Monoclinic TiTaCo2Al2Ni2 from first principles

This crystal was derived from TiTaCo2Al4 (Pmm2; itself made from TiTaAl6 by substitution) by replacing 50% of the Al by Ni in an ordered pattern.

How was it computed?
The geometry is from PBEsol (VASP, 450 eV cutoff) under symmetry constraints. Values from the machine-learned potential MACE-MPA-0 follow a separate relaxation.

Computing times, on virtual CPUs of a shared Intel Xeon server
Method | k-points | One run
PBEsol (VASP) | 6×6×6 | 2.4 min on 12 CPUs
r2SCAN (VASP) | 6×6×6 | 6.2 min on 12 CPUs
MACE-MPA-0 | n/a | under 1 s on 1 CPU
One run is the wall time to compute the 16-atom cell from scratch, at fixed geometry with those k-points, plus any analysis of its bands, orbitals and charges, which differs between methods.

The cell's proportions changed by 48% as it relaxed. The properties listed below are for a state with no moment on Co or Ni. The density of states is a broadened average over interpolated bands, and can be 20% or more from the value at the Fermi level itself.

Where are the atoms?
The crystal is monoclinic (Cm). Its primitive cell in fractional coordinates:
a, b, c = 5.16, 5.16, 8.43 Å; α, β, γ = 106.91°, 108.17°, 90.88°
Ni 0.9834 0.5228 0.0061
Ni 0.1195 0.1264 0.7459
Ni 0.865 0.8826 0.2476
Ni 0.3809 0.3647 0.2456
Al 0.5059 0.9873 0.9932
Al 0.635 0.6024 0.7375
Al 0.3646 0.8662 0.2597
Al 0.8935 0.3951 0.2597
Ti 0.7818 0.2263 0.5081
Ti 0.2369 0.7893 0.5262
Co 0.7308 0.7315 0.4957
Co 0.2642 0.2649 0.4957
Co 0.6256 0.1172 0.7505
Co 0.1333 0.625 0.7505
Ta 0.0049 0.0143 0.9889
Ta 0.4746 0.484 0.9889

What does the calculation predict?
Method | Formation energy (eV/atom) | Volume per atom (Å³) | Bulk modulus (GPa) | Density of states within 0.4 eV of E_F (states/eV per atom)
PBEsol | −0.337 | 12.67 | n/a | 0.67
MACE-MPA-0 | −0.323 | 13.10 | 163 | n/a

It has no band gap in PBEsol.

What is known of its stability?
At 0 K, MACE-MPA-0 finds no imaginary vibration in a supercell of 64 atoms.